TiNb3V2Bi2 (I4mm)

This crystal was derived from Ti2TaBi (P4/mmm) by replacing Ta by V, then replacing 75% of the Ti by Nb in an ordered pattern.

How was it computed?
Structure relaxed by r2SCAN in a DFT program. Relaxed separately: the hybrid HSE06 and PBEsol.

Computing times, on virtual CPUs of a shared AMD EPYC server
Method | k-points | One run
r2SCAN | 9×9×9 | 1.7 min on 1 CPU
PBEsol | 9×9×9 | 63 s on 1 CPU
HSE06 | 7×7×7 | 50 s on 8 CPUs
One run is the wall time to compute the 8-atom cell from scratch, at fixed geometry with those k-points, plus any analysis of its bands, orbitals and charges, which differs between methods.

HSE06 tends to make a metal's bands too wide and its moments too large, so a GGA is often nearer to measurement. The density of states is a broadened average over interpolated bands, and can be 20% or more from the value at the Fermi level itself.

Where are the atoms?
The crystal is tetragonal (I4mm). Its primitive cell in POSCAR format:
TiNb3V2Bi2
1.0
-3.5073 3.5073 0
-3.5073 -3.5073 0
3.5073 0 5.9821
Nb Ti V Bi
3 1 2 2
Direct
0.1137 0.1137 0.2274
0.6121 0.6121 0.2242
0.3885 0.3885 0.7771
0.8864 0.8864 0.7727
0.9988 0.4988 0.9977
0.4988 0.9988 0.9977
0.2508 0.7508 0.5016
0.7508 0.2508 0.5016

What is known of its stability?
At 0 K, r2SCAN finds no imaginary vibration at the zone centre, though HSE06 finds it unstable against strain. In r2SCAN it is unstable against its elements.

What does the calculation predict?
Property | r2SCAN | HSE06 | PBEsol
Formation energy (eV/atom) | 0.108 | 0.027 | 0.117
Volume per atom (Å³) | 18.40 | 18.07 | 17.95
Bulk modulus (GPa) | n/a | n/a | 145
Density of states within 0.4 eV of E_F (states/eV per atom) | 0.72 | 0.50 | 0.81
Shear modulus (GPa) | n/a | n/a | 43
Debye temperature from elasticity (K) | n/a | n/a | 268

It has no band gap in r2SCAN, and the states at the Fermi level are mainly Nb d and V d. It has none in HSE06 either. The machine-learned potential SevenNet-l3i5 has no result, as it relaxes the crystal to another structure.